Relaxed structures: WInO4

In WInO4, one O atom in 16 (2-fold site) was replaced by N, F or S. All runs used one cell of 24 atoms, in which the atoms and the lattice relaxed.

N substituting for O (2-fold site) in WInO4 (P21/c), 1 in 16, relaxed in r2SCAN:
24
Lattice="3.6942 -0.0111 5.2798 -1.9934 4.7774 5.3249 -1.9915 -4.7977 5.3437" pbc="T T T"
O 0.248 0.815 2.001
In -0.999 -2.4 2.681
O 0.779 -1.358 3.611
O -0.75 -3.21 4.665
O -0.782 1.532 4.687
In 3.678 0.009 5.297
O -0.212 -1.062 6.276
O -0.228 3.732 6.292
O 0.962 1.34 7.022
O -1.757 0.799 7.313
In 2.651 2.351 7.942
W -0.154 -0.014 7.963
W -0.145 4.755 7.963
O 1.485 -0.811 8.615
N -1.181 -1.346 8.994
O -0.055 -3.778 9.676
O -0.056 1.058 9.65
W -1.163 -2.361 10.529
In 1.677 -0.049 10.616
W -1.133 2.372 10.643
O 0.449 -1.617 11.287
O 0.472 3.174 11.297
O -1.068 1.31 12.324
O -0.525 -0.829 13.974

N substituting for O (2-fold site) in WInO4 (P21/c), 1 in 16, relaxed in PBEsol:
24
Lattice="3.7057 -0.0122 5.2768 -1.9828 4.7909 5.3091 -1.974 -4.8051 5.3249" pbc="T T T"
O 0.255 0.807 2.002
In -0.987 -2.395 2.665
O 0.8 -1.359 3.613
O -0.742 -3.203 4.654
O -0.778 1.546 4.68
O -0.187 -1.063 6.266
O -0.211 3.74 6.285
O 0.97 1.354 6.995
O -1.733 0.811 7.292
In 2.684 2.361 7.936
W -0.123 4.775 7.942
W -0.16 -0.046 7.965
O 1.514 -0.787 8.582
N -1.153 -1.359 8.97
O -0.04 -3.789 9.649
O -0.052 1.057 9.628
W -1.136 -2.394 10.549
In 1.721 -4.798 10.613
In 1.703 -0.046 10.594
W -1.106 2.384 10.606
O 0.482 -1.618 11.255
O 0.499 3.181 11.257
O -1.042 1.325 12.284
O -0.486 -0.814 13.924

F substituting for O (2-fold site) in WInO4 (P21/c), 1 in 16, relaxed in r2SCAN:
24
Lattice="3.7382 -0.0047 5.3441 -1.9954 4.7048 5.3801 -2.0362 -4.7635 5.4176" pbc="T T T"
O 0.259 0.812 1.985
O 0.782 -1.312 3.675
O -0.763 -3.187 4.706
O -0.73 1.528 4.68
In -2.023 -0.04 5.418
W 0.89 2.313 5.425
O -0.233 3.646 6.338
O -0.223 -1.062 6.373
O 0.98 1.263 7.029
O -1.745 0.756 7.427
W -0.063 0.059 8.008
W -0.163 -4.755 8.092
In 2.718 -2.388 8.054
In 2.705 2.304 8.055
O 1.392 -0.898 8.785
F -1.318 -1.327 9.049
O -0.096 -3.668 9.721
O -0.049 1.022 9.767
In -4.015 -0.067 10.795
W -1.142 2.319 10.758
O 0.463 -1.61 11.5
O 0.458 3.161 11.453
O -1.061 1.249 12.449
O -0.543 -0.878 14.158

F substituting for O (2-fold site) in WInO4 (P21/c), 1 in 16, relaxed in PBEsol:
24
Lattice="3.7739 -0.0023 5.3537 -1.9711 4.7246 5.3615 -2.0177 -4.7858 5.3986" pbc="T T T"
O 0.275 0.797 1.996
O 0.819 -1.318 3.684
O -0.741 -3.175 4.709
O -0.7 1.56 4.683
In -2.002 -0.045 5.399
W 0.915 2.327 5.42
O -0.19 3.666 6.334
O -0.182 -1.063 6.374
O 1.011 1.274 7.022
O -1.713 0.735 7.424
W -0.024 0.056 7.99
W -0.127 -4.777 8.078
In 2.749 2.316 8.057
O 1.433 -0.889 8.764
F -1.253 -1.332 9.047
O -0.069 -3.688 9.699
O -0.011 1.024 9.731
W -1.086 2.326 10.73
In -3.971 -0.068 10.758
O 0.514 3.155 11.419
O 0.506 -1.642 11.467
O -1.017 1.256 12.41
In 0.792 2.325 13.413
O -0.477 -0.857 14.119

S substituting for O (2-fold site) in WInO4 (P21/c), 1 in 16, relaxed in r2SCAN:
24
Lattice="3.7159 -0.0319 5.3752 -1.9835 4.7019 5.3869 -2.1677 -4.9889 5.5742" pbc="T T T"
O 0.254 0.689 1.993
O 0.647 -1.37 3.774
O -0.801 -3.315 4.839
O -0.706 1.364 4.795
W 0.778 -2.351 5.339
W 0.881 2.222 5.438
O -0.253 -1.123 6.431
O -0.23 3.546 6.494
O 1.042 1.14 7.077
O -1.721 0.83 7.425
W -0.124 0.002 8.116
In 2.63 2.123 8.092
In 2.602 -2.494 8.166
O 1.302 3.694 8.778
O 1.336 -0.97 8.889
S -1.65 -1.314 9.253
O -0.014 1.04 9.839
O -0.145 -3.991 9.911
In -4.067 -0.361 10.909
In 1.58 -0.208 10.92
O 0.295 -1.86 11.61
O 0.35 3.017 11.562
O -1.14 1.033 12.636
W -2.185 -0.215 13.55

S substituting for O (2-fold site) in WInO4 (P21/c), 1 in 16, relaxed in PBEsol:
24
Lattice="3.7465 -0.0288 5.3801 -1.9655 4.7131 5.3708 -2.1353 -4.9772 5.5417" pbc="T T T"
O 0.26 0.672 1.995
O 0.683 -1.355 3.78
O -0.778 -3.288 4.827
O -0.678 1.378 4.778
W 0.811 -2.36 5.356
W 0.905 2.223 5.433
O -0.215 -1.115 6.447
O -0.19 3.532 6.491
O 1.089 1.143 7.066
O -1.67 0.849 7.408
W -0.08 0.019 8.099
In 2.695 2.148 8.069
In 2.658 -2.48 8.161
O 1.335 3.711 8.749
O 1.359 -0.97 8.87
S -1.641 -1.261 9.25
O -0.114 -3.946 9.845
O 0.023 1.052 9.801
In -3.993 -0.351 10.846
In 1.641 -0.194 10.902
O 0.412 3.03 11.533
O 0.357 -1.854 11.57
O -1.1 1.055 12.562
W -2.138 -0.207 13.512
